Relaxed structures: IrS2

In IrS2, one S atom in 32 (site 4 of 4) was replaced by P or As. All runs used one cell of 48 atoms, in which the atoms and the lattice relaxed.

IrS2 (Pnma), relaxed in PBEsol:
{"group": "Pnma", "cell": {"a": 19.716, "b": 3.575, "c": 5.604}, "sites": [["Ir", "4c", 0.0777, 0.25, 0.5743], ["Ir", "4c", 0.196, 0.75, 0.0632], ["S", "4c", 0.0086, 0.75, 0.7244], ["S", "4c", 0.123, 0.25, 0.957], ["S", "4c", 0.1408, 0.75, 0.4393], ["S", "4c", 0.2371, 0.75, 0.6825]]}

P substituting for S (site 4 of 4) in IrS2 (Pnma), 1 in 32, spin-polarized, relaxed in PBEsol:
48
Lattice="-0.0321 3.5826 5.6027 -0.0321 -3.5826 5.6027 19.636 0 -0.1124" pbc="T T T"
S 19.455 0.896 1.424
S 14.925 0.896 1.633
Ir 13.594 -0.891 2.304
Ir 18.091 -0.893 2.253
S 2.754 -0.895 2.471
S 7.403 -0.897 2.581
P 12.192 0.896 2.949
S 16.838 0.896 3
Ir 1.51 0.896 3.221
Ir 5.976 0.896 3.184
S 4.651 -0.896 3.847
S 0.144 -0.896 4.053
S 9.912 -0.894 4.302
S 9.912 2.686 4.302
S 14.429 -0.891 4.435
S 14.429 2.683 4.435
Ir 11.305 -2.687 5.058
Ir 15.737 -2.687 5.106
Ir 11.307 0.896 5.064
Ir 15.755 0.896 5.105
S 7.049 -2.687 5.298
S 7.042 0.896 5.302
S 2.392 -2.687 5.369
S 2.391 0.896 5.37
S 17.177 -0.901 5.707
S 17.177 2.692 5.707
S 12.549 -0.892 5.793
S 12.549 2.683 5.793
Ir 3.824 -0.896 5.974
Ir 8.288 -0.889 6.049
Ir 3.824 2.687 5.974
Ir 8.288 2.68 6.049
S 5.138 -2.687 6.65
S 5.127 0.896 6.655
S 9.743 -2.687 6.842
S 9.643 0.896 6.857
S 19.423 0.896 7.028
S 14.953 0.896 7.237
Ir 13.562 -0.9 7.907
Ir 18.059 -0.898 7.856
S 2.722 -0.896 8.074
S 7.371 -0.895 8.184
S 12.154 0.896 8.515
S 16.808 0.896 8.602
Ir 1.478 0.896 8.824
Ir 5.939 0.896 8.784
S 4.619 -0.896 9.45
S 0.112 -0.896 9.655

As substituting for S (site 4 of 4) in IrS2 (Pnma), 1 in 32, relaxed in PBEsol:
48
Lattice="-0.042 3.586 5.609 -0.042 -3.586 5.609 19.667 0 -0.1469" pbc="T T T"
S 19.489 0.897 1.387
S 14.951 0.897 1.587
Ir 18.126 -0.894 2.213
Ir 13.649 -0.915 2.251
S 2.752 -0.896 2.474
S 7.4 -0.897 2.592
As 12.093 0.897 2.845
S 16.868 0.897 2.955
Ir 1.51 0.897 3.222
Ir 5.974 0.897 3.195
S 4.647 -0.897 3.856
S 0.142 -0.896 4.052
S 9.907 -0.894 4.324
S 9.907 2.687 4.324
S 14.456 -0.889 4.388
S 14.456 2.682 4.388
Ir 11.319 -2.69 5.038
Ir 15.761 -2.69 5.07
Ir 11.288 0.897 5.106
Ir 15.789 0.897 5.064
S 7.038 -2.69 5.311
S 7.029 0.897 5.318
S 2.388 -2.69 5.374
S 2.386 0.897 5.374
S 17.204 -0.904 5.671
S 17.204 2.697 5.671
S 12.572 -0.88 5.763
S 12.572 2.673 5.763
Ir 3.815 -0.897 5.984
Ir 3.815 2.69 5.984
Ir 8.277 -0.888 6.064
Ir 8.277 2.681 6.064
S 5.127 -2.69 6.664
S 5.113 0.897 6.67
S 9.74 -2.69 6.824
S 9.63 0.897 6.881
S 19.448 0.897 6.999
S 15.002 0.897 7.2
Ir 18.084 -0.899 7.822
Ir 13.607 -0.878 7.86
S 2.71 -0.897 8.083
S 7.358 -0.896 8.201
S 12.186 0.897 8.498
S 16.833 0.897 8.569
Ir 1.468 0.897 8.832
Ir 5.926 0.897 8.801
S 4.605 -0.896 9.465
S 0.1 -0.897 9.661
